Relaxed structures: Ga2Al3N5

In Ga2Al3N5, one N atom in 20 (site 2 of 3) was replaced by C, O or S. All runs used one cell of 40 atoms, in which the atoms and the lattice relaxed.

Ga2Al3N5 (C2/m), relaxed in r2SCAN:
{"group": "C2/m", "cell": {"a": 9.204, "b": 4.11, "c": 6.505, "beta": 134.96}, "sites": [["Al", "2a", 0, 0, 0], ["Al", "4i", 0.2022, 0, 0.6027], ["Ga", "4i", 0.0995, 0.5, 0.7979], ["N", "2b", 0, 0.5, 0], ["N", "4i", 0.0946, 0, 0.7909], ["N", "4i", 0.2092, 0.5, 0.6072]]}

C substituting for N (site 2 of 3) in Ga2Al3N5 (C2/m), 1 in 20, spin-polarized, relaxed in r2SCAN:
40
Lattice="-4.625 4.1073 4.6215 4.625 4.1073 -4.6215 -4.6224 -4.1073 -4.6188" pbc="T T T"
Al -0.901 0 -6.463
N -0.855 2.071 -6.442
Ga -2.77 -2.035 -5.555
C -2.768 0 -5.556
Ga -2.77 2.035 -5.555
N 1.846 2.053 -5.587
Al -4.63 0 -4.604
Al 0.002 2.056 -4.624
N 0.003 4.107 -4.616
Ga -1.855 0 -3.7
Ga -1.861 4.107 -3.691
N 2.78 4.107 -3.672
N -1.833 2.078 -3.638
Al -3.702 -2.057 -2.781
N -3.753 0 -2.784
N 0.865 2.042 -2.819
Al -3.702 2.057 -2.781
N -3.755 4.107 -2.803
Al 0.904 4.107 -2.8
Al -5.544 0 -1.829
N -0.878 0 -1.83
N -5.48 2.036 -1.82
Al -0.918 2.053 -1.835
N -0.877 4.107 -1.808
Al -0.918 6.162 -1.835
N -7.409 0 -0.968
N -2.779 2.054 -0.965
Ga -2.769 0 -0.94
Ga -2.766 4.107 -0.932
N -0.017 2.034 0.009
Al -4.623 2.051 -0.002
N -4.6 4.107 -0.002
N -0.017 6.18 0.009
Ga -1.858 2.054 0.938
Ga -1.858 6.161 0.938
N -6.458 2.029 0.983
N -1.836 4.107 0.969
N -3.76 2.065 1.802
Al -3.706 4.107 1.836
Al -4.623 4.107 4.616

C substituting for N (site 2 of 3) in Ga2Al3N5 (C2/m), 1 in 20, spin-polarized, relaxed in PBEsol (doubtful):
40
Lattice="-4.6271 4.1148 4.6294 4.6271 4.1148 -4.6294 -4.6233 -4.1148 -4.6256" pbc="T T T"
Al -0.908 0 -6.473
N -0.855 2.073 -6.454
Ga -2.769 -2.04 -5.564
C -2.769 0 -5.562
Ga -2.769 2.04 -5.564
N 1.846 2.055 -5.595
Al -4.623 0 -4.61
Al 0.002 2.06 -4.632
N 0.002 4.115 -4.622
Ga -1.86 0 -3.708
Ga -1.862 4.115 -3.696
N 2.782 4.115 -3.688
N -1.831 2.083 -3.646
Al -3.703 -2.063 -2.786
N -3.755 0 -2.778
N 0.866 2.047 -2.822
Al -3.703 2.063 -2.786
N -3.758 4.115 -2.807
Al 0.91 4.115 -2.803
Al -5.544 0 -1.828
N -0.876 0 -1.837
N -5.482 2.041 -1.824
Al -0.919 2.057 -1.834
N -0.877 4.115 -1.812
Al -0.919 6.173 -1.834
N -7.412 0 -0.968
N -2.781 2.06 -0.966
Ga -2.769 0 -0.943
Ga -2.766 4.115 -0.934
Al -0.001 0 -0.006
N -0.017 2.039 0.01
Al -4.625 2.055 -0.002
N -4.599 4.115 -0.001
N -0.017 6.191 0.01
Ga -1.86 2.06 0.94
Ga -1.86 6.17 0.94
N -6.458 2.032 0.984
N -1.836 4.115 0.972
N -3.761 2.068 1.807
Al -3.707 4.115 1.837

O substituting for N (site 2 of 3) in Ga2Al3N5 (C2/m), 1 in 20, relaxed in r2SCAN:
40
Lattice="-4.6172 4.1293 4.6174 4.6172 4.1293 -4.6174 -4.6326 -4.1293 -4.6327" pbc="T T T"
Al -0.885 0 -6.483
N -0.887 2.047 -6.428
O -2.806 0 -5.69
Ga -2.773 -2.118 -5.56
Ga -2.773 2.118 -5.56
N 1.829 2.063 -5.607
N -4.614 -2.041 -4.641
N -0.034 0 -4.628
N -4.614 2.041 -4.641
Al -0.013 2.056 -4.629
Al 4.614 4.129 -4.614
N -1.851 2.046 -3.665
Ga -1.862 4.129 -3.681
Ga -1.814 0 -3.584
N 2.785 4.129 -3.629
N -3.77 0 -2.851
Al -3.708 -2.056 -2.803
Al -3.708 2.056 -2.803
N 0.857 2.077 -2.812
N -3.762 4.129 -2.836
Al 0.894 4.129 -2.826
Al -5.54 0 -1.839
N -0.851 0 -1.793
N -5.505 2.083 -1.81
Al -0.91 2.08 -1.825
N -0.842 4.129 -1.804
Al -0.91 6.179 -1.825
N -7.413 0 -0.994
N -2.788 2.066 -0.99
Ga -2.771 0 -0.923
Ga -2.776 4.129 -0.945
N -4.63 0 -0.018
Al -4.63 2.073 -0.012
Al -0.072 4.129 0.037
Ga -1.867 2.059 0.936
Ga -1.867 6.2 0.936
N -6.468 2.084 0.952
N -1.847 4.129 0.982
N -3.76 2.053 1.806
Al -3.696 4.129 1.827

O substituting for N (site 2 of 3) in Ga2Al3N5 (C2/m), 1 in 20, relaxed in PBEsol:
40
Lattice="-4.6209 4.136 4.6223 4.6209 4.136 -4.6223 -4.637 -4.136 -4.6384" pbc="T T T"
Al -0.888 0 -6.486
N -0.889 2.05 -6.437
O -2.81 0 -5.691
Ga -2.775 -2.123 -5.567
Ga -2.775 2.123 -5.567
N 1.83 2.066 -5.612
N -4.618 -2.045 -4.647
N -0.036 0 -4.633
N -4.618 2.045 -4.647
Al -0.012 2.06 -4.634
Al 4.618 4.136 -4.619
N -1.852 2.049 -3.671
Ga -1.864 4.136 -3.684
Ga -1.819 0 -3.591
N 2.787 4.136 -3.633
N -3.772 0 -2.853
Al -3.712 -2.06 -2.807
Al -3.712 2.06 -2.807
N 0.858 2.08 -2.813
N -3.763 4.136 -2.837
Al 0.896 4.136 -2.832
Al -5.546 0 -1.841
N -0.853 0 -1.796
N -5.51 2.086 -1.814
Al -0.913 2.082 -1.826
N -0.844 4.136 -1.81
Al -0.913 6.191 -1.826
N -7.42 0 -0.995
N -2.791 2.07 -0.99
Ga -2.773 0 -0.926
Ga -2.777 4.136 -0.945
N -4.635 0 -0.019
Al -4.633 2.076 -0.012
Al -0.065 4.136 0.033
Ga -1.868 2.063 0.937
Ga -1.868 6.209 0.937
N -6.473 2.087 0.952
N -1.848 4.136 0.982
N -3.763 2.056 1.809
Al -3.699 4.136 1.826

S substituting for N (site 2 of 3) in Ga2Al3N5 (C2/m), 1 in 20, relaxed in r2SCAN:
40
Lattice="-4.7036 4.149 4.6802 4.7036 4.149 -4.6802 -4.6985 -4.149 -4.675" pbc="T T T"
Al -0.739 0 -6.606
N -0.836 2.08 -6.527
S -2.828 0 -5.658
N 1.88 2.083 -5.675
Ga -2.806 -2.241 -5.576
Ga -2.806 2.241 -5.576
Al -0.002 2.044 -4.706
Al 4.64 4.149 -4.676
N -1.86 2.094 -3.673
Ga -1.887 4.149 -3.656
N 2.83 4.149 -3.727
Ga -1.797 0 -3.57
Al 0.837 4.149 -3.001
N 0.859 2.07 -2.893
N -3.8 4.149 -2.892
Al -3.751 -2.04 -2.828
N -3.829 0 -2.831
Al -3.751 2.04 -2.828
Al -5.588 0 -1.845
N -0.854 0 -1.834
N -5.539 2.069 -1.846
Al -0.912 2.101 -1.83
N -0.908 4.149 -1.814
Al -0.912 6.197 -1.83
N -7.535 0 -1.022
N -2.824 2.066 -0.995
Ga -2.817 0 -0.944
Ga -2.803 4.149 -0.93
N -4.731 0 -0.025
Al -4.706 2.105 -0.026
N -0.039 2.062 0.011
N -4.659 4.149 -0.027
N -0.039 6.236 0.011
Al -0.18 4.149 0.106
Ga -1.915 2.041 0.984
N -6.563 2.055 1.007
N -1.884 4.149 1.009
Ga -1.915 6.256 0.984
N -3.845 2.079 1.787
Al -3.757 4.149 1.818

S substituting for N (site 2 of 3) in Ga2Al3N5 (C2/m), 1 in 20, relaxed in PBEsol:
40
Lattice="-4.705 4.1552 4.6827 4.705 4.1552 -4.6827 -4.7011 -4.1552 -4.6787" pbc="T T T"
Al -0.742 0 -6.612
N -0.842 2.082 -6.532
S -2.832 0 -5.659
N 1.878 2.086 -5.678
Ga -2.805 -2.244 -5.586
Ga -2.805 2.244 -5.586
Al -0.005 2.047 -4.709
Al 4.647 4.155 -4.679
N -1.858 2.094 -3.679
Ga -1.887 4.155 -3.66
N 2.831 4.155 -3.724
Ga -1.799 0 -3.57
Al 0.838 4.155 -3.004
N 0.859 2.074 -2.889
N -3.799 4.155 -2.895
Al -3.751 -2.043 -2.835
N -3.829 0 -2.835
Al -3.751 2.043 -2.835
Al -5.593 0 -1.847
N -0.852 0 -1.834
N -5.547 2.073 -1.849
Al -0.911 2.104 -1.829
N -0.903 4.155 -1.815
Al -0.911 6.206 -1.829
N -7.542 0 -1.021
N -2.827 2.069 -0.995
Ga -2.817 0 -0.946
Ga -2.805 4.155 -0.933
N -4.738 0 -0.027
Al -4.711 2.108 -0.026
N -0.035 2.067 0.012
N -4.665 4.155 -0.026
N -0.035 6.243 0.012
Al -0.181 4.155 0.105
Ga -1.918 2.045 0.985
N -6.563 2.061 1.004
N -1.888 4.155 1.013
Ga -1.918 6.266 0.985
N -3.846 2.081 1.794
Al -3.76 4.155 1.818
